Trigonal Hf2SSeTe2 from first principles

Hf2SSeTe2 was modelled from Hf2SSeTe2 (P3m1; itself made from HfSe2 by substitution) by rearranging the Se and Te atoms into a pattern of space group P3m1.

VASP relaxed the cell in PBE+D3(BJ), with PBE PAW potentials (S, Se, Te, Hf_pv), a 450 eV cutoff, Gaussian smearing of 0.1 eV. That geometry also served for r2SCAN+rVV10 (VASP).

Computing times, on virtual CPUs of a shared server
Method | k-points | One run
PBE+D3(BJ) (VASP) | 10×10×1 | 3.8 min on 1 CPU
r2SCAN+rVV10 (VASP) | 10×10×1 | 33 min on 2 CPUs
One run is the wall time to compute the 12-atom cell from scratch, at fixed geometry with those k-points, plus any analysis of its bands, orbitals and charges, which differs between methods.

The density of states is a broadened average over interpolated bands, and can be 20% or more from the value at the Fermi level itself. The formation energy's elemental references include the S8 molecule. In PBE+D3(BJ) another ordering, of space group P3m1, lies 4 meV/atom lower.

Formation energy (eV/atom): PBE+D3(BJ) gives −1.151
Volume per atom (Å³): PBE+D3(BJ) gives 25.70
Density of states within 0.4 eV of E_F (states/eV per atom): PBE+D3(BJ) gives 0.25, r2SCAN+rVV10 gives 0.19

It has no band gap in PBE+D3(BJ), and the states at the Fermi level are mainly Hf d and Te p.

The crystal is trigonal (P3m1). Its primitive cell in extended XYZ format, in Å:
12
Lattice="1.8771 -3.2512 0 -3.7542 0 0 0 0 -25.2663" pbc="T T T"
S 0 -2.167 -4.831
S 0 -2.167 -17.453
Te 0 0 -1.822
Te 0 0 -14.47
Te 0 0 -20.667
Te 0 -2.167 -10.765
Se 0 0 -7.786
Se 0 -2.167 -23.671
Hf -1.877 -1.084 -25.199
Hf -1.877 -1.084 -12.615
Hf -1.877 -1.084 -6.19
Hf -1.877 -1.084 -18.764